Relaxed structures: W3MoSi8

In W3MoSi8, one W atom in 6 (site 1 of 2) was replaced by Mn, Hf or Ta. All runs used one cell of 24 atoms, in which the atoms and the lattice relaxed.

W3MoSi8 (P2/m), relaxed in PBEsol (VASP):
{"group": "P2/m", "cell": {"a": 4.519, "b": 4.527, "c": 7.836, "beta": 90.14}, "sites": [["Mo", "1g", 0.5, 0, 0.5], ["Si", "2m", 0.0022, 0, 0.6668], ["Si", "2m", 0.4984, 0, 0.8322], ["Si", "2n", 0.2481, 0.5, 0.0829], ["Si", "2n", 0.2522, 0.5, 0.4177], ["W", "1a", 0, 0, 0], ["W", "2n", 0.2501, 0.5, 0.7497]]}

Mn substituting for W (site 1 of 2) in W3MoSi8 (P2/m), 1 in 6, spin-polarized, relaxed in PBEsol (VASP):
{"group": "C2/m", "cell": {"a": 8.984, "b": 9.01, "c": 8.987, "beta": 119.79}, "sites": [["Mn", "2a", 0, 0, 0], ["Mo", "2c", 0, 0, 0.5], ["Mo", "2d", 0, 0.5, 0.5], ["Si", "4i", 0.1652, 0, 0.8345], ["Si", "4i", 0.1652, 0, 0.3271], ["Si", "4i", 0.1671, 0.5, 0.3334], ["Si", "4i", 0.1712, 0.5, 0.8353], ["Si", "8j", 0.0814, 0.2455, 0.9184], ["Si", "8j", 0.0834, 0.2506, 0.4171], ["W", "2b", 0, 0.5, 0], ["W", "8j", 0.2491, 0.2496, 0.7508]]}

Hf substituting for W (site 1 of 2) in W3MoSi8 (P2/m), 1 in 6, relaxed in PBEsol (VASP):
{"group": "C2/m", "cell": {"a": 9.116, "b": 9.104, "c": 9.094, "beta": 119.93}, "sites": [["Hf", "2a", 0, 0, 0], ["Mo", "2c", 0, 0, 0.5], ["Mo", "2d", 0, 0.5, 0.5], ["Si", "4i", 0.1648, 0.5, 0.8326], ["Si", "4i", 0.1648, 0.5, 0.3325], ["Si", "4i", 0.1667, 0, 0.8297], ["Si", "4i", 0.1678, 0, 0.3378], ["Si", "8j", 0.1652, 0.2493, 0.5824], ["Si", "8j", 0.167, 0.2536, 0.084], ["W", "2b", 0, 0.5, 0], ["W", "8j", 0.0013, 0.2498, 0.2514]]}

Ta substituting for W (site 1 of 2) in W3MoSi8 (P2/m), 1 in 6, relaxed in PBEsol (VASP):
{"group": "C2/m", "cell": {"a": 9.076, "b": 9.073, "c": 9.069, "beta": 119.97}, "sites": [["Mo", "2c", 0, 0, 0.5], ["Mo", "2d", 0, 0.5, 0.5], ["Si", "4i", 0.1653, 0.5, 0.3331], ["Si", "4i", 0.1657, 0.5, 0.8326], ["Si", "4i", 0.1659, 0, 0.8316], ["Si", "4i", 0.1665, 0, 0.3347], ["Si", "8j", 0.1652, 0.2499, 0.5824], ["Si", "8j", 0.166, 0.2509, 0.0833], ["Ta", "2a", 0, 0, 0], ["W", "2b", 0, 0.5, 0], ["W", "8j", 0.0008, 0.2504, 0.2514]]}
